Computed properties of RbKBi2P2O (I4mm)

This crystal was built from RbKSc2As2O (I4mm) by replacing As by P, then replacing Sc by Bi.

The geometry is from r2SCAN (VASP, 520 eV cutoff) under symmetry constraints. Values from PBEsol (VASP) follow a separate relaxation.

Computing times, on virtual CPUs of a shared AMD EPYC server
Method | k-points | One run
r2SCAN (VASP) | 9×9×9 | not given
r2SCAN (GPAW) | 9×9×9 | 36 min on 8 CPUs
PBEsol (VASP) | 9×9×9 | not given
OFR2 (VASP) | 9×9×9 | not given
HSE06 (VASP) | 5×5×5 | not given
One run is the wall time to compute the 7-atom cell from scratch, at fixed geometry with those k-points, plus any analysis of its bands, orbitals and charges, which differs between methods.

A machine-learned potential finds that this structure, once disturbed, distorts and gains at least 34 meV per atom. The formation energy's elemental references include orthorhombic P.

Tetragonal, I4mm (No. 107), with a = 4.813 Å, c = 16.656 Å
O 2a (0, 0, 0.8136)
K 2a (0, 0, 0.6429)
Bi 4b (0, 1/2, 0.3159)
P 2a (0, 0, 0.4293), 2a (0, 0, 0.2036)
Rb 2a (0, 0, 0.9950)

K has 1 O at 2.84 and 5 P at 3.55 to 3.56 Å; Rb has 1 O at 3.02 and 5 P at 3.47 to 3.58 Å; Bi has 2 O at 2.41 and 4 P at 3.05 to 3.06 Å.

Property | r2SCAN | PBEsol
Formation energy (eV/atom) | −0.424 | −0.395
Volume per atom (Å³) | 27.57 | 26.87

It has no band gap in r2SCAN. The machine-learned potential SevenNet-0 has no result, as it relaxes the parent to another structure.